Relaxed structures from a DFT study of Fe on Zn's site in ZnSe (F-43m)

They can include metastable forms and reference structures, such as a clean host or a free molecule. Learned potentials proposed many of the starting structures, and made any amorphous part.

A periodic cell (FeSe27Zn26, net moment 4 μB), relaxed in r2SCAN:
54
Lattice="-8.4998 0 8.4998 0 8.4998 8.4998 -8.4998 8.4998 0" pbc="T T T"
Zn -2.841 0.013 2.839
Zn -5.671 2.841 2.836
Zn -8.5 5.671 2.837
Zn -2.832 5.671 2.838
Se -4.25 4.245 4.251
Se -7.082 7.083 4.252
Se -9.914 9.914 4.252
Zn -5.657 0.01 5.659
Zn -8.499 2.84 5.668
Zn -2.83 2.842 5.664
Zn -11.333 5.676 5.667
Zn -5.668 5.671 5.663
Zn -8.501 8.505 5.667
Se -7.082 4.25 7.085
Se -9.917 7.082 7.085
Se -4.256 7.08 7.081
Se -12.743 9.917 7.08
Se -7.082 9.913 7.083
Se -9.912 12.747 7.085
Zn -11.335 2.84 8.502
Zn -5.662 2.844 8.498
Zn -14.152 5.661 8.504
Zn -8.5 5.675 8.499
Zn -2.846 5.663 8.493
Zn -11.335 8.507 8.499
Zn -5.667 8.507 8.5
Zn -8.5 11.335 8.5
Fe -8.496 16.976 8.503
Se -9.916 4.252 9.916
Se -12.742 7.078 9.92
Se -7.082 7.082 9.918
Se -15.569 9.912 9.917
Se -9.917 9.912 9.918
Se -4.255 9.917 9.921
Se -12.752 12.747 9.922
Se -7.084 12.747 9.916
Se -9.945 15.573 9.922
Zn -8.503 2.84 11.33
Zn -5.668 5.676 11.333
Zn -14.157 8.507 11.339
Zn -8.5 8.506 11.332
Zn -11.333 11.339 11.332
Se -9.914 7.083 12.75
Se -15.579 12.745 12.747
Se -12.747 15.58 12.748
Se -12.748 9.922 12.752
Se -7.083 9.913 12.751
Se -9.919 12.747 12.753
Zn -8.5 5.671 14.162
Zn -11.34 8.508 14.162
Zn -14.167 11.34 14.167
Se -9.924 9.908 15.586
Se -12.742 12.743 15.58
Se -15.555 15.573 15.579

A periodic cell (FeSe27Zn26, charge +2), relaxed in r2SCAN:
54
Lattice="-8.4998 0 8.4998 0 8.4998 8.4998 -8.4998 8.4998 0" pbc="T T T"
Zn -2.853 2.851 0.066
Zn -5.638 5.641 0.054
Zn -5.665 2.848 2.837
Zn -2.846 5.667 2.843
Zn -5.654 8.451 2.845
Zn -2.87 0.059 2.866
Zn -0.067 2.854 2.851
Zn -8.448 5.641 2.861
Se -4.25 4.242 4.25
Se -7.089 7.083 4.259
Se -9.911 9.9 4.265
Zn -5.632 0.059 5.63
Zn -8.437 2.853 5.647
Zn -0.057 5.64 5.633
Zn -2.839 2.847 5.66
Zn -11.318 5.664 5.681
Zn -5.659 5.667 5.652
Zn -8.5 8.496 5.693
Zn -2.848 8.451 5.652
Zn -5.675 11.314 5.673
Se -7.087 4.257 7.086
Se -9.916 7.072 7.084
Se -4.265 7.083 7.088
Se -12.733 9.9 7.087
Se -7.085 9.907 7.083
Se -9.908 12.731 7.091
Zn -5.647 2.854 8.43
Zn -2.867 5.64 8.441
Zn -8.501 5.69 8.498
Zn -11.306 8.497 8.5
Zn -5.698 8.497 8.498
Zn -8.501 11.305 8.499
Fe -8.492 16.935 8.507
Se -15.696 9.812 9.799
Se -9.852 15.655 9.843
Se -9.913 4.258 9.913
Se -12.737 7.082 9.91
Se -7.085 7.072 9.916
Se -9.916 9.908 9.915
Se -4.267 9.9 9.912
Se -12.753 12.729 9.921
Se -7.092 12.733 9.907
Zn -5.684 5.665 11.316
Zn -8.502 8.498 11.303
Zn -11.326 11.314 11.325
Se -9.91 7.083 12.737
Se -12.751 9.912 12.749
Se -7.089 9.9 12.735
Se -15.578 12.729 12.746
Se -12.749 15.553 12.749
Se -9.922 12.73 12.752
Se -12.746 12.729 15.578
Se -9.796 9.798 15.706
Se -15.653 15.655 15.65

A periodic cell (FeSe27Zn26, charge +2, net moment 2 μB), relaxed in r2SCAN:
54
Lattice="-8.4998 0 8.4998 0 8.4998 8.4998 -8.4998 8.4998 0" pbc="T T T"
Zn -2.853 2.843 0.022
Zn -5.669 2.859 2.831
Zn -2.831 5.66 2.834
Zn -2.869 0.052 2.867
Zn -0.03 2.842 2.851
Zn -8.473 5.677 2.857
Zn -5.643 8.487 2.858
Se -4.248 4.245 4.252
Se -7.074 7.08 4.268
Se -9.914 9.907 4.272
Zn -5.633 0.052 5.629
Zn -8.481 2.842 5.647
Zn -2.856 8.496 5.643
Zn -2.831 2.86 5.668
Zn -11.324 5.669 5.676
Zn -5.666 5.659 5.669
Zn -8.496 8.501 5.689
Zn -5.674 11.339 5.676
Se -7.091 4.231 7.089
Se -9.914 7.069 7.085
Se -4.264 7.087 7.077
Se -12.728 9.906 7.084
Se -7.084 9.918 7.086
Se -9.908 12.756 7.09
Zn -5.648 2.842 8.467
Zn -14.144 5.678 8.53
Zn -8.5 5.673 8.499
Zn -2.855 5.679 8.466
Zn -11.311 8.502 8.503
Zn -5.688 8.504 8.499
Zn -8.497 11.341 8.502
Fe -8.496 16.97 8.502
Se -9.909 4.232 9.91
Se -12.73 7.082 9.926
Se -7.086 7.07 9.915
Se -15.597 9.878 9.9
Se -9.914 9.918 9.915
Se -4.266 9.909 9.915
Se -12.747 12.742 9.918
Se -7.086 12.757 9.914
Se -9.909 15.6 9.914
Zn -5.676 5.671 11.322
Zn -8.502 8.505 11.312
Zn -11.325 11.339 11.325
Se -9.922 7.086 12.736
Se -12.752 9.926 12.748
Se -7.085 9.911 12.734
Se -9.918 12.744 12.746
Se -15.579 12.742 12.751
Se -12.748 15.562 12.751
Zn -8.529 5.678 14.142
Se -9.897 9.877 15.607
Se -12.753 12.745 15.582
Se -15.583 15.598 15.591

A periodic cell (FeSe27Zn26, charge +2, net moment 4 μB), relaxed in r2SCAN with forces of up to 0.12 eV/Å left:
54
Lattice="-8.4998 0 8.4998 0 8.4998 8.4998 -8.4998 8.4998 0" pbc="T T T"
Zn -2.854 2.862 0.037
Zn -5.643 5.654 0.029
Zn -5.665 2.849 2.836
Zn -2.84 5.674 2.84
Zn -2.858 0.049 2.858
Zn -0.035 2.863 2.854
Zn -8.472 5.654 2.857
Zn -5.647 8.488 2.853
Se -4.248 4.24 4.251
Se -7.083 7.08 4.256
Se -9.911 9.908 4.261
Zn -5.641 0.049 5.641
Zn -8.465 2.863 5.645
Zn -0.03 5.654 5.644
Zn -2.852 8.486 5.648
Zn -2.835 2.847 5.663
Zn -11.328 5.683 5.672
Zn -5.66 5.674 5.659
Zn -8.499 8.506 5.68
Zn -5.673 11.34 5.673
Se -7.082 4.253 7.083
Se -9.914 7.075 7.086
Se -4.256 7.079 7.084
Se -12.738 9.908 7.087
Se -7.084 9.91 7.085
Se -9.913 12.736 7.085
Zn -5.645 2.863 8.463
Zn -8.499 5.684 8.5
Zn -2.856 5.654 8.467
Zn -11.32 8.507 8.501
Zn -5.68 8.507 8.499
Zn -8.5 11.335 8.5
Fe -8.497 16.977 8.502
Se -9.916 4.253 9.918
Se -12.742 7.079 9.917
Se -7.083 7.075 9.916
Se -15.603 9.893 9.893
Se -9.914 9.91 9.916
Se -4.26 9.908 9.915
Se -12.751 12.742 9.921
Se -7.084 12.738 9.916
Se -9.913 15.584 9.913
Zn -5.672 5.682 11.327
Zn -8.501 8.508 11.32
Zn -11.327 11.339 11.326
Se -9.914 7.08 12.744
Se -7.085 9.908 12.741
Se -15.577 12.741 12.747
Se -12.749 15.573 12.75
Se -12.748 9.921 12.752
Se -9.923 12.74 12.755
Se -9.89 9.889 15.61
Se -12.744 12.74 15.578
Se -15.585 15.584 15.587

A periodic cell (FeSe27Zn26, charge -2, net moment 2 μB), relaxed in r2SCAN:
54
Lattice="-8.4998 0 8.4998 0 8.4998 8.4998 -8.4998 8.4998 0" pbc="T T T"
Se -7.08 7.076 4.249
Se -9.914 9.915 4.25
Se -4.249 4.244 4.25
Zn -2.834 2.832 5.666
Zn -5.67 5.67 5.67
Zn -8.498 8.502 5.657
Se -7.08 4.238 7.082
Se -9.913 7.078 7.087
Se -4.245 7.076 7.083
Se -12.751 9.914 7.086
Se -7.082 9.911 7.084
Se -9.918 12.741 7.081
Fe -8.5 0.015 8.5
Zn -8.501 5.654 8.499
Zn -11.342 8.502 8.502
Zn -5.657 8.502 8.498
Zn -14.175 11.325 8.533
Zn -8.499 11.342 8.5
Zn -11.309 14.189 8.527
Se -9.917 4.238 9.92
Se -12.75 7.076 9.919
Se -7.085 7.077 9.914
Se -15.593 9.909 9.907
Se -9.915 9.911 9.917
Se -4.245 9.914 9.915
Se -7.078 12.742 9.921
Se -12.742 12.753 9.92
Se -9.898 15.604 9.899
Zn -11.329 5.671 11.33
Zn -14.179 8.532 11.32
Zn -8.502 8.502 11.342
Zn -16.966 11.326 11.327
Zn -11.336 11.339 11.339
Zn -5.666 11.33 11.332
Zn -14.163 14.168 11.336
Zn -8.525 14.19 11.31
Zn -11.313 16.974 11.315
Se -12.749 9.919 12.75
Se -9.918 12.755 12.742
Se -9.916 7.076 12.754
Se -7.084 9.914 12.753
Se -15.578 12.754 12.758
Se -12.749 15.58 12.751
Zn -11.321 8.532 14.178
Zn -14.161 11.339 14.163
Zn -8.534 11.326 14.172
Zn -16.973 14.19 14.19
Zn -11.336 14.167 14.163
Zn -14.186 16.974 14.186
Se -9.906 9.909 15.593
Se -12.756 12.756 15.581
Se -15.601 15.604 15.601
Zn -11.326 11.327 16.966
Zn -14.189 14.19 16.973

A periodic cell (FeSe27Zn26, charge -1, net moment 3 μB), relaxed in r2SCAN:
54
Lattice="-8.4998 0 8.4998 0 8.4998 8.4998 -8.4998 8.4998 0" pbc="T T T"
Se -7.081 7.078 4.246
Se -9.917 9.916 4.245
Se -4.25 4.251 4.25
Zn -2.833 2.835 5.667
Zn -5.67 5.678 5.672
Zn -8.5 8.506 5.654
Se -7.081 4.243 7.082
Se -9.915 7.082 7.085
Se -4.241 7.08 7.084
Se -12.755 9.915 7.083
Se -7.083 9.913 7.084
Se -9.919 12.748 7.08
Zn -8.5 5.662 8.499
Zn -11.345 8.507 8.5
Zn -5.655 8.506 8.499
Zn -14.185 11.322 8.533
Zn -8.5 11.351 8.499
Zn -11.315 14.186 8.531
Fe -8.497 16.987 8.501
Se -9.917 4.244 9.919
Se -12.753 7.079 9.918
Se -7.084 7.082 9.917
Se -15.595 9.904 9.907
Se -9.914 9.914 9.917
Se -4.241 9.914 9.918
Se -12.749 12.746 9.919
Se -7.079 12.748 9.922
Se -9.907 15.589 9.908
Zn -11.329 5.678 11.329
Zn -14.183 8.536 11.316
Zn -8.501 8.507 11.345
Zn -16.967 11.324 11.316
Zn -11.337 11.344 11.338
Zn -5.667 11.333 11.332
Zn -14.162 14.168 11.335
Zn -8.53 14.187 11.316
Zn -11.315 16.97 11.316
Se -12.75 9.917 12.749
Se -9.916 12.748 12.749
Se -9.916 7.079 12.757
Se -7.081 9.916 12.758
Se -15.578 12.748 12.751
Se -12.75 15.577 12.752
Zn -11.316 8.538 14.181
Zn -14.161 11.343 14.162
Zn -8.533 11.323 14.184
Zn -16.968 14.186 14.183
Zn -11.336 14.167 14.161
Zn -14.185 16.971 14.185
Se -9.903 9.903 15.596
Se -12.748 12.748 15.582
Se -15.591 15.587 15.593
Zn -11.315 11.323 16.966
Zn -14.183 14.185 16.969

A periodic cell (FeSe27Zn26, charge +1, net moment 5 μB), relaxed in r2SCAN:
54
Lattice="-8.4998 0 8.4998 0 8.4998 8.4998 -8.4998 8.4998 0" pbc="T T T"
Zn -2.852 2.859 0.036
Zn -5.643 5.649 0.031
Zn -5.666 2.846 2.836
Zn -2.84 5.669 2.84
Zn -2.854 0.045 2.854
Zn -0.035 2.861 2.853
Zn -8.471 5.649 2.858
Zn -5.647 8.482 2.853
Se -4.249 4.244 4.251
Se -7.082 7.084 4.256
Se -9.911 9.911 4.261
Zn -5.645 0.045 5.645
Zn -8.465 2.86 5.646
Zn -0.031 5.65 5.642
Zn -2.852 8.481 5.648
Zn -2.835 2.845 5.664
Zn -11.328 5.679 5.672
Zn -5.661 5.67 5.659
Zn -8.498 8.502 5.679
Zn -5.672 11.332 5.673
Se -7.084 4.257 7.085
Se -9.916 7.082 7.085
Se -4.256 7.083 7.084
Se -12.738 9.912 7.087
Se -7.082 9.912 7.084
Se -9.91 12.74 7.088
Zn -5.646 2.861 8.462
Zn -8.5 5.686 8.499
Zn -2.857 5.65 8.466
Zn -11.322 8.503 8.502
Zn -5.679 8.503 8.498
Zn -8.499 11.324 8.5
Fe -8.497 16.982 8.502
Se -9.913 4.258 9.916
Se -12.742 7.083 9.918
Se -7.083 7.081 9.917
Se -15.604 9.897 9.893
Se -9.916 9.913 9.917
Se -4.259 9.912 9.915
Se -12.752 12.744 9.922
Se -7.087 12.742 9.914
Se -9.911 15.586 9.911
Zn -5.672 5.68 11.326
Zn -8.502 8.504 11.32
Zn -11.327 11.332 11.326
Se -9.915 7.084 12.744
Se -7.086 9.912 12.741
Se -15.575 12.744 12.747
Se -12.747 9.923 12.752
Se -9.923 12.743 12.755
Se -12.749 15.579 12.75
Se -9.888 9.892 15.612
Se -12.744 12.743 15.578
Se -15.587 15.586 15.589

A periodic cell (FeSe64Zn63, net moment 4 μB), relaxed in r2SCAN:
128
Lattice="-11.333 0 11.333 0 11.333 11.333 -11.333 11.333 0" pbc="T T T"
Zn -5.663 5.665 0.001
Zn -5.668 2.835 2.832
Zn -8.502 5.671 2.833
Zn -11.335 8.495 2.838
Se -4.249 4.248 4.249
Se -7.082 7.083 4.25
Se -9.916 9.917 4.243
Se -12.75 12.745 4.243
Zn -5.667 0.001 5.666
Zn -8.502 2.835 5.669
Zn -2.83 2.834 5.663
Zn -11.333 5.667 5.668
Zn -5.666 5.669 5.666
Zn -14.166 8.502 5.666
Zn -8.503 8.503 5.663
Zn -11.333 11.335 5.663
Se -7.083 4.248 7.084
Se -9.915 7.081 7.083
Se -4.249 7.082 7.084
Se -12.748 9.916 7.082
Se -7.084 9.915 7.081
Se -15.582 12.749 7.081
Se -9.916 12.748 7.082
Se -12.749 15.581 7.083
Zn -11.335 2.836 8.498
Zn -5.666 2.835 8.5
Zn -14.166 5.668 8.5
Zn -8.503 5.666 8.501
Zn -2.831 5.67 8.5
Zn -16.999 8.5 8.5
Zn -11.333 8.501 8.499
Zn -5.668 8.502 8.499
Zn -19.838 11.33 8.508
Zn -14.166 11.335 8.499
Zn -8.499 11.335 8.499
Zn -11.332 14.169 8.499
Zn -8.499 17.001 8.5
Se -9.917 4.243 9.917
Se -12.748 7.081 9.917
Se -7.084 7.08 9.915
Se -15.582 9.914 9.916
Se -9.916 9.915 9.916
Se -4.249 9.915 9.914
Se -18.416 12.746 9.916
Se -12.749 12.749 9.916
Se -7.081 12.748 9.917
Se -15.581 15.583 9.915
Se -9.917 15.583 9.918
Se -12.751 18.42 9.918
Zn -8.497 2.837 11.334
Zn -11.334 5.665 11.333
Zn -5.67 5.666 11.331
Zn -19.822 8.496 11.331
Zn -14.166 8.501 11.333
Zn -8.499 8.501 11.333
Zn -2.843 8.498 11.336
Zn -17 11.334 11.333
Zn -11.333 11.335 11.333
Zn -5.665 11.334 11.333
Zn -14.167 14.169 11.333
Zn -8.499 14.169 11.332
Zn -11.333 17.006 11.332
Fe -11.33 22.654 11.333
Se -12.748 4.241 12.75
Se -9.917 7.08 12.749
Se -7.082 9.915 12.75
Se -15.583 12.748 12.75
Se -9.916 12.749 12.75
Se -21.262 12.76 12.734
Se -18.415 15.581 12.749
Se -12.748 15.583 12.748
Se -15.589 18.408 12.749
Se -9.914 18.419 12.749
Se -12.739 21.231 12.739
Se -15.581 7.08 12.752
Se -18.416 9.915 12.752
Se -12.749 9.915 12.75
Se -4.248 12.747 12.751
Se -7.084 15.583 12.751
Zn -11.33 2.837 14.169
Zn -14.163 5.665 14.165
Zn -8.5 5.668 14.165
Zn -16.998 8.502 14.166
Zn -11.333 8.501 14.166
Zn -5.667 8.5 14.165
Zn -19.84 11.342 14.155
Zn -14.167 11.335 14.166
Zn -8.5 11.335 14.166
Zn -2.828 11.329 14.157
Zn -17 14.168 14.166
Zn -11.334 14.169 14.166
Zn -14.166 17.002 14.165
Se -12.75 7.081 15.583
Se -15.581 9.914 15.585
Se -9.917 9.915 15.584
Se -18.419 12.743 15.578
Se -12.749 12.748 15.585
Se -7.083 12.749 15.585
Se -21.247 15.583 15.585
Se -15.581 15.581 15.583
Se -9.916 15.581 15.583
Se -18.416 18.414 15.583
Se -12.75 18.409 15.587
Se -15.581 21.249 15.581
Zn -11.333 5.667 16.997
Zn -14.164 8.503 17.002
Zn -8.5 8.502 16.999
Zn -16.999 11.336 17
Zn -11.334 11.334 17.002
Zn -19.832 14.167 16.997
Zn -14.166 14.168 17.001
Zn -16.999 17.001 16.999
Se -12.75 9.917 18.423
Se -15.578 12.744 18.422
Se -9.915 12.745 18.421
Se -18.417 15.581 18.416
Se -12.75 15.581 18.416
Se -21.247 18.41 18.412
Se -15.581 18.414 18.416
Se -18.418 21.249 18.42
Zn -11.331 8.496 19.827
Zn -14.157 11.343 19.845
Zn -16.999 14.168 19.832
Se -15.584 15.582 21.248
Se -12.735 12.759 21.267
Se -18.409 18.407 21.25
Se -21.255 21.229 21.26
Zn -14.169 14.169 22.663

A periodic cell (FeSe64Zn63, charge -1, net moment 3 μB), relaxed in r2SCAN:
128
Lattice="-11.333 0 11.333 0 11.333 11.333 -11.333 11.333 0" pbc="T T T"
Se -4.249 4.248 4.25
Se -9.916 9.913 4.242
Se -12.751 12.749 4.242
Se -7.083 7.082 4.25
Zn -11.333 11.334 5.646
Zn -5.667 5.668 5.667
Zn -8.507 8.509 5.659
Zn -14.159 14.16 5.658
Se -7.083 4.248 7.084
Se -9.915 7.08 7.082
Se -4.249 7.082 7.084
Se -12.748 9.916 7.081
Se -7.081 9.914 7.082
Se -15.584 12.749 7.082
Se -9.917 12.746 7.081
Se -12.75 15.582 7.082
Zn -8.507 5.659 8.508
Zn -11.335 8.498 8.497
Zn -5.658 8.509 8.508
Zn -14.169 11.332 8.497
Zn -8.496 11.337 8.497
Zn -17.009 14.159 8.508
Zn -11.33 14.17 8.496
Zn -14.159 17.008 8.507
Se -9.915 4.24 9.916
Se -12.748 7.079 9.918
Se -7.082 7.08 9.916
Se -15.585 9.916 9.918
Se -9.916 9.915 9.916
Se -4.24 9.913 9.917
Se -18.425 12.748 9.915
Se -12.749 12.748 9.917
Se -7.079 12.746 9.919
Se -15.584 15.582 9.916
Se -9.917 15.583 9.918
Se -12.75 18.421 9.915
Zn -11.333 5.648 11.333
Zn -14.169 8.498 11.331
Zn -8.497 8.498 11.335
Zn -17.02 11.334 11.333
Zn -11.333 11.334 11.333
Zn -5.645 11.334 11.334
Zn -14.169 14.17 11.336
Zn -8.496 14.17 11.331
Zn -17.001 17 11.339
Zn -11.333 17.02 11.333
Fe -11.333 22.663 11.334
Zn -19.855 14.145 11.367
Zn -14.146 19.852 11.367
Se -9.917 7.079 12.749
Se -7.08 9.916 12.749
Se -21.263 12.733 12.738
Se -15.585 12.746 12.748
Se -12.748 15.583 12.749
Se -12.735 21.259 12.737
Se -12.75 4.24 12.752
Se -15.584 7.08 12.751
Se -18.424 9.913 12.75
Se -12.75 9.915 12.75
Se -9.916 12.748 12.75
Se -4.24 12.748 12.752
Se -18.413 15.584 12.75
Se -7.081 15.582 12.751
Se -15.587 18.41 12.751
Se -9.914 18.421 12.751
Zn -19.852 11.366 14.147
Zn -22.632 14.147 14.146
Zn -11.366 19.851 14.147
Zn -14.145 22.631 14.146
Zn -14.159 5.66 14.159
Zn -17.008 8.509 14.159
Zn -11.331 8.498 14.169
Zn -14.169 11.336 14.17
Zn -8.497 11.332 14.169
Zn -17.004 14.169 14.168
Zn -11.335 14.17 14.17
Zn -5.657 14.159 14.159
Zn -19.831 16.996 14.168
Zn -14.168 17.005 14.168
Zn -8.507 17.008 14.16
Zn -16.995 19.832 14.168
Se -12.75 7.08 15.584
Se -15.584 9.914 15.585
Se -9.917 9.916 15.586
Se -18.412 12.749 15.587
Se -12.747 12.746 15.586
Se -7.081 12.749 15.585
Se -21.248 15.584 15.586
Se -15.582 15.581 15.584
Se -9.915 15.582 15.585
Se -18.416 18.414 15.583
Se -12.751 18.41 15.588
Se -15.586 21.246 15.587
Zn -14.159 8.509 17.008
Zn -16.999 11.34 17
Zn -11.332 11.334 17.02
Zn -19.831 14.169 16.995
Zn -14.168 14.169 17.005
Zn -8.507 14.159 17.009
Zn -22.66 17 16.999
Zn -16.999 17 17
Zn -11.339 17 17.001
Zn -19.831 19.832 17.004
Zn -14.168 19.831 16.995
Zn -17 22.66 17
Se -12.749 9.912 18.425
Se -15.585 12.749 18.414
Se -9.914 12.748 18.426
Se -18.415 15.581 18.417
Se -12.749 15.584 18.414
Se -21.247 18.41 18.412
Se -15.582 18.414 18.416
Se -18.412 21.247 18.413
Zn -16.994 14.169 19.831
Zn -19.831 17.004 19.831
Zn -14.168 16.995 19.831
Zn -17.004 19.831 19.831
Zn -14.146 11.366 19.853
Zn -11.366 14.146 19.854
Zn -22.632 19.852 19.853
Zn -19.854 22.631 19.855
Se -15.585 15.584 21.25
Se -18.411 18.409 21.248
Se -12.736 12.734 21.263
Se -21.263 21.259 21.265
Zn -14.145 14.146 22.633
Zn -19.851 19.851 22.632
Zn -16.998 16.999 22.661

A periodic cell (FeSe64Zn63, charge +1, net moment 5 μB), relaxed in r2SCAN:
128
Lattice="-11.333 0 11.333 0 11.333 11.333 -11.333 11.333 0" pbc="T T T"
Zn -2.852 2.856 0.031
Zn -8.481 8.484 0.029
Zn -5.678 2.845 2.839
Zn -8.492 5.66 2.841
Zn -2.841 5.683 2.841
Zn -5.657 8.497 2.841
Zn -2.853 0.034 2.853
Zn -0.03 2.856 2.852
Zn -11.306 8.484 2.852
Zn -8.483 11.31 2.851
Se -4.248 4.249 4.248
Se -7.083 7.084 4.25
Se -9.917 9.917 4.258
Se -12.748 12.749 4.259
Zn -5.667 0.001 5.666
Zn -8.493 2.845 5.655
Zn -2.84 2.845 5.677
Zn -11.338 5.668 5.669
Zn -5.667 5.669 5.666
Zn -14.162 8.506 5.676
Zn -8.492 8.497 5.676
Zn -2.841 8.497 5.657
Zn -11.332 11.335 5.685
Zn -8.502 14.166 5.676
Se -7.084 4.249 7.085
Se -9.924 7.084 7.082
Se -4.25 7.084 7.083
Se -12.748 9.917 7.089
Se -7.082 9.924 7.082
Se -15.583 12.743 7.083
Se -9.917 12.749 7.088
Se -12.741 15.583 7.083
Zn -8.48 0.034 8.479
Zn -5.656 2.845 8.492
Zn -11.302 2.857 8.48
Zn -14.164 5.681 8.502
Zn -8.492 5.683 8.491
Zn -2.841 5.659 8.491
Zn -16.99 8.506 8.505
Zn -11.33 8.508 8.504
Zn -5.676 8.498 8.491
Zn -0.029 8.484 8.48
Zn -14.162 11.339 8.504
Zn -8.503 11.334 8.503
Zn -2.851 11.31 8.482
Zn -11.335 14.165 8.504
Zn -5.677 14.166 8.502
Zn -8.504 16.994 8.504
Se -9.917 4.261 9.917
Se -12.749 7.089 9.917
Se -7.082 7.084 9.923
Se -15.577 9.917 9.918
Se -9.918 9.919 9.918
Se -4.258 9.918 9.917
Se -18.407 12.748 9.918
Se -12.748 12.748 9.918
Se -7.088 12.749 9.918
Se -15.583 15.583 9.924
Se -9.917 15.578 9.918
Se -12.75 18.406 9.916
Zn -8.481 2.857 11.301
Zn -16.997 5.668 11.329
Zn -11.333 5.692 11.333
Zn -5.668 5.668 11.336
Zn -14.162 8.507 11.336
Zn -8.504 8.508 11.33
Zn -2.853 8.484 11.303
Zn -16.98 11.335 11.334
Zn -11.333 11.337 11.333
Zn -5.686 11.335 11.332
Zn -14.162 14.165 11.331
Zn -8.504 14.165 11.335
Zn -11.333 16.985 11.333
Fe -11.332 22.66 11.334
Se -12.748 4.26 12.749
Se -15.584 7.084 12.743
Se -9.917 7.089 12.749
Se -18.408 9.918 12.749
Se -12.748 9.919 12.748
Se -7.089 9.917 12.749
Se -21.274 12.724 12.723
Se -15.578 12.749 12.749
Se -9.918 12.748 12.748
Se -4.258 12.748 12.748
Se -12.748 15.578 12.748
Se -7.083 15.584 12.742
Se -12.73 21.27 12.729
Se -18.425 15.573 12.759
Se -15.576 18.423 12.755
Se -9.916 18.406 12.751
Zn -8.503 5.681 14.163
Zn -11.336 8.508 14.162
Zn -5.676 8.506 14.161
Zn -14.163 11.334 14.162
Zn -8.504 11.339 14.162
Zn -16.99 14.166 14.164
Zn -11.331 14.165 14.162
Zn -14.162 16.994 14.162
Se -12.742 7.084 15.585
Se -15.584 9.924 15.584
Se -9.917 9.917 15.577
Se -12.749 12.749 15.578
Se -7.082 12.743 15.583
Se -18.425 12.756 15.574
Se -21.24 15.573 15.573
Se -15.583 15.585 15.583
Se -9.924 15.584 15.583
Se -18.414 18.417 15.584
Se -12.754 18.423 15.576
Se -15.576 21.241 15.576
Zn -11.329 5.668 16.997
Zn -8.504 8.506 16.989
Zn -16.999 11.342 17
Zn -11.334 11.335 16.98
Zn -14.164 14.166 16.989
Zn -17 17.003 16.999
Se -12.748 9.917 18.408
Se -9.918 12.749 18.407
Se -15.572 12.757 18.427
Se -18.416 15.585 18.416
Se -12.759 15.572 18.427
Se -21.244 18.422 18.423
Se -15.584 18.417 18.415
Se -18.422 21.241 18.423
Se -15.572 15.572 21.24
Se -18.423 18.422 21.245
Se -12.722 12.723 21.278
Se -21.268 21.27 21.27

A periodic cell (FeSe27Zn26, charge +1, net moment 5 μB), relaxed in HSE06:
54
Lattice="-8.4998 0 8.4998 0 8.4998 8.4998 -8.4998 8.4998 0" pbc="T T T"
Zn -2.852 2.859 0.036
Zn -5.643 5.649 0.031
Zn -5.666 2.846 2.836
Zn -2.84 5.669 2.84
Zn -2.854 0.045 2.854
Zn -0.035 2.861 2.853
Zn -8.471 5.649 2.858
Zn -5.647 8.482 2.853
Se -4.249 4.244 4.251
Se -7.082 7.084 4.256
Se -9.911 9.911 4.261
Zn -5.645 0.045 5.645
Zn -8.465 2.86 5.646
Zn -0.031 5.65 5.642
Zn -2.852 8.481 5.648
Zn -2.835 2.845 5.664
Zn -11.328 5.679 5.672
Zn -5.661 5.67 5.659
Zn -8.498 8.502 5.679
Zn -5.672 11.332 5.673
Se -7.084 4.257 7.085
Se -9.916 7.082 7.085
Se -4.256 7.083 7.084
Se -12.738 9.912 7.087
Se -7.082 9.912 7.084
Se -9.91 12.74 7.088
Zn -5.646 2.861 8.462
Zn -8.5 5.686 8.499
Zn -2.857 5.65 8.466
Zn -11.322 8.503 8.502
Zn -5.679 8.503 8.498
Zn -8.499 11.324 8.5
Fe -8.497 16.982 8.502
Se -9.913 4.258 9.916
Se -12.742 7.083 9.918
Se -7.083 7.081 9.917
Se -15.604 9.897 9.893
Se -9.916 9.913 9.917
Se -4.259 9.912 9.915
Se -12.752 12.744 9.922
Se -7.087 12.742 9.914
Se -9.911 15.586 9.911
Zn -5.672 5.68 11.326
Zn -8.502 8.504 11.32
Zn -11.327 11.332 11.326
Se -9.915 7.084 12.744
Se -7.086 9.912 12.741
Se -15.575 12.744 12.747
Se -12.747 9.923 12.752
Se -9.923 12.743 12.755
Se -12.749 15.579 12.75
Se -9.888 9.892 15.612
Se -12.744 12.743 15.578
Se -15.587 15.586 15.589

A periodic cell (FeSe27Zn26, net moment 4 μB), relaxed in HSE06:
54
Lattice="-8.4998 0 8.4998 0 8.4998 8.4998 -8.4998 8.4998 0" pbc="T T T"
Zn -2.841 0.013 2.839
Zn -5.671 2.841 2.836
Zn -8.5 5.671 2.837
Zn -2.832 5.671 2.838
Se -4.25 4.245 4.251
Se -7.082 7.083 4.252
Se -9.914 9.914 4.252
Zn -5.657 0.01 5.659
Zn -8.499 2.84 5.668
Zn -2.83 2.842 5.664
Zn -11.333 5.676 5.667
Zn -5.668 5.671 5.663
Zn -8.501 8.505 5.667
Se -7.082 4.25 7.085
Se -9.917 7.082 7.085
Se -4.256 7.08 7.081
Se -12.743 9.917 7.08
Se -7.082 9.913 7.083
Se -9.912 12.747 7.085
Zn -11.335 2.84 8.502
Zn -5.662 2.844 8.498
Zn -14.152 5.661 8.504
Zn -8.5 5.675 8.499
Zn -2.846 5.663 8.493
Zn -11.335 8.507 8.499
Zn -5.667 8.507 8.5
Zn -8.5 11.335 8.5
Fe -8.496 16.976 8.503
Se -9.916 4.252 9.916
Se -12.742 7.078 9.92
Se -7.082 7.082 9.918
Se -15.569 9.912 9.917
Se -9.917 9.912 9.918
Se -4.255 9.917 9.921
Se -12.752 12.747 9.922
Se -7.084 12.747 9.916
Se -9.945 15.573 9.922
Zn -8.503 2.84 11.33
Zn -5.668 5.676 11.333
Zn -14.157 8.507 11.339
Zn -8.5 8.506 11.332
Zn -11.333 11.339 11.332
Se -9.914 7.083 12.75
Se -15.579 12.745 12.747
Se -12.747 15.58 12.748
Se -12.748 9.922 12.752
Se -7.083 9.913 12.751
Se -9.919 12.747 12.753
Zn -8.5 5.671 14.162
Zn -11.34 8.508 14.162
Zn -14.167 11.34 14.167
Se -9.924 9.908 15.586
Se -12.742 12.743 15.58
Se -15.555 15.573 15.579
